Relaxed structures: FeGe3

One point defect at a time was put into FeGe3: Ge vacancy (site 2 of 3); Ge vacancy (site 3 of 3). The perfect cell has 32 atoms. Its lattice was held, and the atoms relaxed.

FeGe3 (P-1), relaxed in r2SCAN:
{"group": "P-1", "cell": {"a": 4.619, "b": 4.678, "c": 6.359, "alpha": 88.45, "beta": 69.3, "gamma": 77.82}, "sites": [["Fe", "2i", 0.2036, 0.1026, 0.8164], ["Ge", "2i", 0.0658, 0.6347, 0.7902], ["Ge", "2i", 0.2916, 0.1665, 0.4298], ["Ge", "2i", 0.3767, 0.7672, 0.0865]]}

FeGe3 (P-1), relaxed in PBEsol:
{"group": "P-1", "cell": {"a": 4.616, "b": 4.652, "c": 6.208, "alpha": 84.32, "beta": 70.5, "gamma": 77.45}, "sites": [["Fe", "2i", 0.0331, 0.1085, 0.178], ["Ge", "2i", 0.1342, 0.3601, 0.7856], ["Ge", "2i", 0.2842, 0.8298, 0.4349], ["Ge", "2i", 0.4638, 0.7629, 0.9068]]}

A neutral Ge vacancy (site 2 of 3) in FeGe3 (P-1), 32-atom cell, spin-polarized, relaxed in r2SCAN (doubtful):
31
Lattice="3.2506 4.8065 6.0612 -3.3619 -4.3227 5.8258 9.2365 -0.0234 0.1845" pbc="T T T"
Fe 0.583 0.546 1.099
Fe 5.198 0.529 1.227
Ge 2.012 -0.697 2.552
Ge 6.68 -0.633 2.707
Ge 4.754 0.96 3.505
Ge 9.431 0.924 3.609
Ge 1.927 -2.811 4.515
Ge 6.404 -2.704 4.756
Fe 1.663 -0.283 4.825
Ge 2.725 1.872 4.797
Ge 7.423 1.863 4.831
Fe 6.248 -0.27 4.974
Ge 3.981 -0.833 5.399
Ge -0.652 -0.812 5.457
Ge 4.965 3.695 5.565
Ge 9.567 3.663 5.744
Ge -0.459 -3.203 6.382
Ge 4.134 -3.2 6.548
Ge 5.116 1.318 6.565
Ge 9.731 1.2 6.842
Ge 1.909 -1.434 6.97
Fe 2.811 0.725 7.098
Fe 7.417 0.788 7.12
Ge 6.378 -1.349 7.341
Ge 2.663 3.165 7.389
Ge 7.267 3.2 7.384
Ge 4.35 -0.395 8.592
Ge 7.291 0.975 9.424
Ge 2.333 1.066 9.386
Fe 3.886 -0.024 10.887
Fe 8.512 -0.039 11.141

A neutral Ge vacancy (site 2 of 3) in FeGe3 (P-1), 32-atom cell, spin-polarized, relaxed in PBEsol (doubtful):
31
Lattice="3.1129 4.7123 5.8302 -3.5215 -4.3705 5.8708 9.2319 0.0028 -0.0502" pbc="T T T"
Fe 5.206 0.549 1.054
Fe 0.632 0.589 1.061
Ge 2.004 -0.695 2.49
Ge 6.639 -0.652 2.531
Ge 4.619 0.92 3.311
Ge 9.294 0.92 3.274
Ge 1.801 -2.873 4.422
Ge 7.242 1.798 4.513
Ge 6.22 -2.782 4.562
Ge 2.564 1.837 4.61
Fe 1.495 -0.328 4.736
Fe 6.065 -0.346 4.766
Ge 3.812 -0.912 5.22
Ge 4.774 3.626 5.276
Ge -0.794 -0.883 5.35
Ge 9.414 3.593 5.362
Ge -0.615 -3.234 6.342
Ge 4.959 1.275 6.343
Ge 3.99 -3.241 6.412
Ge 9.572 1.18 6.488
Fe 7.275 0.755 6.748
Ge 1.733 -1.472 6.871
Fe 2.678 0.677 6.915
Ge 6.252 -1.372 7.097
Ge 7.123 3.126 7.06
Ge 2.541 3.12 7.176
Ge 4.174 -0.487 8.394
Ge 7.162 0.709 9.003
Ge 2.079 0.981 9.161
Fe 3.56 -0.161 10.65
Fe 8.163 -0.171 10.818

A neutral Ge vacancy (site 3 of 3) in FeGe3 (P-1), 32-atom cell, relaxed in r2SCAN:
31
Lattice="3.2506 4.8065 6.0612 -3.3619 -4.3227 5.8258 9.2365 -0.0234 0.1845" pbc="T T T"
Fe 5.221 0.525 1.205
Fe 0.51 0.618 1.177
Ge 1.994 -0.626 2.532
Ge 6.796 -0.693 2.642
Ge 4.826 0.85 3.488
Ge 9.334 0.89 3.656
Ge 1.818 -2.687 4.682
Ge 2.888 1.904 4.744
Ge 6.42 -2.766 4.854
Fe 1.667 -0.237 4.872
Ge 7.348 1.893 4.906
Fe 6.288 -0.306 4.978
Ge -0.634 -0.874 5.421
Ge 3.946 -0.877 5.446
Ge 9.606 3.724 5.695
Ge -0.574 -3.412 6.239
Ge 4.119 -3.202 6.533
Ge 5.2 1.097 6.681
Ge 9.802 1.341 6.651
Fe 2.9 0.767 7.089
Ge 1.652 -1.378 7.159
Fe 7.5 0.753 7.198
Ge 2.899 3.21 7.162
Ge 7.189 3.231 7.299
Ge 6.371 -1.371 7.352
Ge -0.267 -0.38 8.521
Ge 4.342 -0.444 8.642
Ge 2.342 0.944 9.462
Ge 7.089 1.203 9.489
Fe 4 -0.007 10.876
Fe 8.466 -0.019 10.967

A neutral Ge vacancy (site 3 of 3) in FeGe3 (P-1), 32-atom cell, relaxed in PBEsol:
31
Lattice="3.1129 4.7123 5.8302 -3.5215 -4.3705 5.8708 9.2319 0.0028 -0.0502" pbc="T T T"
Fe 5.234 0.541 1.027
Fe 0.551 0.598 1.088
Ge 6.702 -0.753 2.479
Ge 1.987 -0.655 2.481
Ge 4.695 0.834 3.285
Ge 9.242 0.892 3.309
Ge 6.245 -2.817 4.612
Ge 1.64 -2.742 4.577
Ge 2.713 1.826 4.567
Ge 7.186 1.811 4.568
Fe 6.108 -0.367 4.778
Fe 1.496 -0.313 4.783
Ge -0.787 -0.942 5.323
Ge 3.805 -0.927 5.28
Ge 9.456 3.636 5.288
Ge -0.725 -3.442 6.21
Ge 9.647 1.293 6.337
Ge 3.96 -3.23 6.424
Ge 5.045 1.176 6.43
Fe 2.762 0.7 6.869
Fe 7.372 0.707 6.868
Ge 2.737 3.121 7.006
Ge 7.067 3.15 6.984
Ge 1.514 -1.425 7.057
Ge 6.236 -1.407 7.094
Ge 4.194 -0.515 8.381
Ge -0.455 -0.484 8.451
Ge 6.825 1.125 9.137
Ge 2.081 0.813 9.183
Fe 3.685 -0.162 10.618
Fe 8.135 -0.149 10.648
